Relaxed structures: MgCd2Hg2Te5

Films of MgCd2Hg2Te5 with (010) faces were cut to different thicknesses. Each has the bulk's composition, and bare surfaces. Indices refer to the conventional cell of the ordered crystal (Imm2). On the tetragonal axes of the simpler crystal in which Mg and Cd aren't told apart, (010) is of the type {100}. The in-plane lattice was held at the bulk's, and all atoms relaxed.

The (010) surface of MgCd2Hg2Te5 (Imm2), 4.6 Å film, relaxed in HSE06:
20
Lattice="32.5867 0 0 0 4.6361 0 0 0 15.2999" pbc="T T F"
Te 8.467 0 6.207
Te 14.813 0 6.237
Te 27.992 0 6.235
Te 1.799 0 6.265
Te 21.453 0 6.321
Cd 2.989 2.318 7.27
Cd 9.605 2.318 7.278
Hg 15.98 2.318 7.269
Hg 22.626 2.318 7.347
Mg 29.063 2.318 7.253
Hg 6.333 0 7.952
Mg 12.77 0 8.046
Cd 19.282 0 8.03
Cd 25.898 0 8.022
Hg 32.273 0 8.031
Te 5.16 2.318 8.979
Te 18.092 2.318 9.035
Te 11.699 2.318 9.065
Te 24.76 2.318 9.093
Te 31.107 2.318 9.063

The (010) surface of MgCd2Hg2Te5 (Imm2), 4.6 Å film, relaxed in PBEsol:
20
Lattice="32.2634 0 0 0 4.5994 0 0 0 15.2999" pbc="T T F"
Te 8.405 0 6.201
Te 14.67 0 6.214
Te 27.701 0 6.205
Te 1.782 0 6.265
Te 21.245 0 6.328
Cd 2.957 2.3 7.277
Cd 9.516 2.3 7.294
Hg 15.813 2.3 7.273
Mg 28.753 2.3 7.278
Hg 22.41 2.3 7.364
Hg 6.278 0 7.936
Mg 12.622 0 8.021
Cd 19.088 0 8.023
Cd 25.647 0 8.006
Hg 31.945 0 8.027
Te 5.113 2.3 8.972
Te 17.913 2.3 9.035
Te 11.569 2.3 9.095
Te 24.537 2.3 9.099
Te 30.802 2.3 9.086

The (010) surface of MgCd2Hg2Te5 (Imm2), 4.6 Å film, relaxed in r2SCAN:
20
Lattice="32.5688 0 0 0 4.6391 0 0 0 15.2999" pbc="T T F"
Te 8.472 0 6.194
Te 14.803 0 6.228
Te 27.978 0 6.231
Te 1.808 0 6.257
Te 21.444 0 6.312
Cd 2.984 2.32 7.282
Cd 9.591 2.32 7.289
Hg 15.97 2.32 7.276
Mg 29.039 2.32 7.26
Hg 22.613 2.32 7.362
Hg 6.328 0 7.938
Mg 12.754 0 8.04
Cd 19.268 0 8.018
Cd 25.876 0 8.011
Hg 32.255 0 8.024
Te 5.159 2.32 8.988
Te 18.093 2.32 9.043
Te 11.694 2.32 9.069
Te 24.757 2.32 9.106
Te 31.088 2.32 9.072

The (010) surface of MgCd2Hg2Te5 (Imm2), 6.9 Å film, relaxed in HSE06:
30
Lattice="32.5867 0 0 0 4.6361 0 0 0 17.5998" pbc="T T F"
Te 1.601 0 6.285
Te 8.117 0 6.286
Te 21.234 0 6.318
Te 27.812 0 6.307
Te 14.603 0 6.353
Cd 2.978 2.318 6.945
Cd 9.494 2.318 6.944
Mg 29.126 2.318 6.916
Hg 15.962 2.318 7.031
Hg 22.596 2.318 6.998
Hg 0.297 0 8.8
Hg 6.814 0 8.8
Mg 13.229 0 8.8
Cd 19.849 0 8.8
Cd 26.45 0 8.8
Te 5.071 2.318 8.8
Te 11.592 2.318 8.8
Te 18.132 2.318 8.8
Te 24.735 2.318 8.8
Te 31.143 2.318 8.8
Hg 15.962 2.318 10.569
Hg 22.596 2.318 10.602
Cd 2.978 2.318 10.655
Cd 9.494 2.318 10.656
Mg 29.126 2.318 10.684
Te 14.603 0 11.247
Te 1.601 0 11.315
Te 8.117 0 11.314
Te 21.234 0 11.282
Te 27.812 0 11.293

The (010) surface of MgCd2Hg2Te5 (Imm2), 6.9 Å film, relaxed in PBEsol:
30
Lattice="32.2634 0 0 0 4.5994 0 0 0 17.5998" pbc="T T F"
Te 1.589 0 6.291
Te 8.027 0 6.288
Te 14.461 0 6.349
Te 21.012 0 6.331
Te 27.499 0 6.302
Mg 28.823 2.3 6.947
Cd 2.94 2.3 6.997
Cd 9.375 2.3 6.993
Hg 22.361 2.3 7.048
Hg 15.796 2.3 7.08
Hg 0.329 0 8.8
Hg 6.773 0 8.8
Mg 13.119 0 8.8
Cd 19.671 0 8.8
Cd 26.21 0 8.8
Te 5.043 2.3 8.8
Te 11.479 2.3 8.8
Te 17.983 2.3 8.8
Te 24.518 2.3 8.8
Te 30.864 2.3 8.8
Hg 15.796 2.3 10.52
Cd 2.94 2.3 10.603
Cd 9.375 2.3 10.607
Hg 22.361 2.3 10.551
Mg 28.823 2.3 10.653
Te 1.589 0 11.309
Te 8.027 0 11.312
Te 14.461 0 11.251
Te 21.012 0 11.269
Te 27.499 0 11.298

The (010) surface of MgCd2Hg2Te5 (Imm2), 6.9 Å film, relaxed in r2SCAN:
30
Lattice="32.5688 0 0 0 4.6391 0 0 0 17.5998" pbc="T T F"
Te 1.6 0 6.27
Te 8.107 0 6.266
Te 21.22 0 6.311
Te 27.801 0 6.295
Te 14.586 0 6.356
Mg 29.111 2.32 6.913
Cd 2.96 2.32 6.97
Cd 9.466 2.32 6.963
Hg 22.577 2.32 7.025
Hg 15.942 2.32 7.063
Hg 0.321 0 8.8
Hg 6.84 0 8.8
Mg 13.211 0 8.8
Cd 19.86 0 8.8
Cd 26.461 0 8.8
Te 5.073 2.32 8.8
Te 11.578 2.32 8.8
Te 18.147 2.32 8.8
Te 24.746 2.32 8.8
Te 31.127 2.32 8.8
Hg 15.942 2.32 10.537
Cd 2.96 2.32 10.63
Cd 9.466 2.32 10.637
Hg 22.577 2.32 10.575
Mg 29.111 2.32 10.687
Te 14.586 0 11.244
Te 1.6 0 11.329
Te 8.107 0 11.334
Te 21.22 0 11.288
Te 27.801 0 11.305
